Relaxed structures: Ca2SnF8

In Ca2SnF8, a fraction x of the Ca atoms was replaced by Ba. Every composition used one cell of 11 atoms with 2 of these sites, and the atoms and the lattice relaxed.

Ca2SnF8 (C2/m), relaxed in MS1 (VASP):
{"group": "C2/m", "cell": {"a": 9.768, "b": 7.401, "c": 4.578, "beta": 108.6}, "sites": [["Ca", "4i", 0.1558, 0.5, 0.3551], ["F", "4i", 0.0895, 0.5, 0.8052], ["F", "4i", 0.126, 0, 0.744], ["F", "8j", 0.1337, 0.1855, 0.2588], ["Sn", "2a", 0, 0, 0]]}

Ca2SnF8 (C2/m), relaxed in r2SCAN+D3(BJ)-ATM (our DFT code):
{"group": "C2/m", "cell": {"a": 9.62, "b": 7.301, "c": 4.531, "beta": 108.62}, "sites": [["Ca", "4i", 0.1555, 0.5, 0.357], ["F", "4i", 0.0898, 0.5, 0.8062], ["F", "4i", 0.1254, 0, 0.7406], ["F", "8j", 0.1355, 0.1866, 0.2582], ["Sn", "2a", 0, 0, 0]]}

BaCaSnF8 (Cm), relaxed in PBEsol (our DFT code):
{"group": "Cm", "cell": {"a": 10.216, "b": 7.75, "c": 4.699, "beta": 109.77}, "sites": [["Ba", "2a", 0.154, 0.5, 0.3779], ["Ca", "2a", 0.3336, 0, 0.6458], ["F", "2a", 0.0606, 0.5, 0.8103], ["F", "2a", 0.1237, 0, 0.738], ["F", "2a", 0.3817, 0.5, 0.2251], ["F", "2a", 0.3888, 0, 0.1931], ["F", "4b", 0.14, 0.17, 0.2623], ["F", "4b", 0.3849, 0.3133, 0.7456], ["Sn", "2a", 0.008, 0, 0.994]]}

BaCaSnF8 (Cm), relaxed in MS1 (VASP):
{"group": "Cm", "cell": {"a": 10.336, "b": 7.801, "c": 4.741, "beta": 109.61}, "sites": [["Ba", "2a", 0.1538, 0.5, 0.3755], ["Ca", "2a", 0.3324, 0, 0.6464], ["F", "2a", 0.062, 0.5, 0.809], ["F", "2a", 0.1232, 0, 0.74], ["F", "2a", 0.3827, 0.5, 0.2255], ["F", "2a", 0.3882, 0, 0.1916], ["F", "4b", 0.1384, 0.1688, 0.2604], ["F", "4b", 0.3865, 0.3139, 0.7485], ["Sn", "2a", 0.0078, 0, 0.9942]]}

BaCaSnF8 (Cm), relaxed in r2SCAN+D3(BJ)-ATM (our DFT code):
{"group": "Cm", "cell": {"a": 10.24, "b": 7.716, "c": 4.694, "beta": 109.79}, "sites": [["Ba", "2a", 0.1548, 0.5, 0.3833], ["Ca", "2a", 0.3324, 0, 0.6462], ["F", "2a", 0.0601, 0.5, 0.8138], ["F", "2a", 0.1221, 0, 0.7353], ["F", "2a", 0.3827, 0.5, 0.2232], ["F", "2a", 0.3864, 0, 0.1919], ["F", "4b", 0.1399, 0.1693, 0.2599], ["F", "4b", 0.3867, 0.3124, 0.7467], ["Sn", "2a", 0.0084, 0, 0.9932]]}

Ba2SnF8 (C2/m), relaxed in PBEsol (our DFT code):
{"group": "C2/m", "cell": {"a": 10.687, "b": 8.033, "c": 4.92, "beta": 109.26}, "sites": [["Ba", "4i", 0.1627, 0.5, 0.3588], ["F", "4i", 0.088, 0.5, 0.8068], ["F", "4i", 0.1139, 0, 0.7613], ["F", "8j", 0.121, 0.1718, 0.2476], ["Sn", "2a", 0, 0, 0]]}

Ba2SnF8 (C2/m), relaxed in MS1 (VASP):
{"group": "C2/m", "cell": {"a": 10.796, "b": 8.102, "c": 4.972, "beta": 108.95}, "sites": [["Ba", "4i", 0.1627, 0.5, 0.3574], ["F", "4i", 0.0882, 0.5, 0.8061], ["F", "4i", 0.1135, 0, 0.7618], ["F", "8j", 0.1193, 0.1707, 0.244], ["Sn", "2a", 0, 0, 0]]}

Ba2SnF8 (C2/m), relaxed in r2SCAN+D3(BJ)-ATM (our DFT code):
{"group": "C2/m", "cell": {"a": 10.71, "b": 8.018, "c": 4.938, "beta": 109.08}, "sites": [["Ba", "4i", 0.1638, 0.5, 0.3596], ["F", "4i", 0.0892, 0.5, 0.8076], ["F", "4i", 0.1117, 0, 0.7591], ["F", "8j", 0.1201, 0.1712, 0.2439], ["Sn", "2a", 0, 0, 0]]}
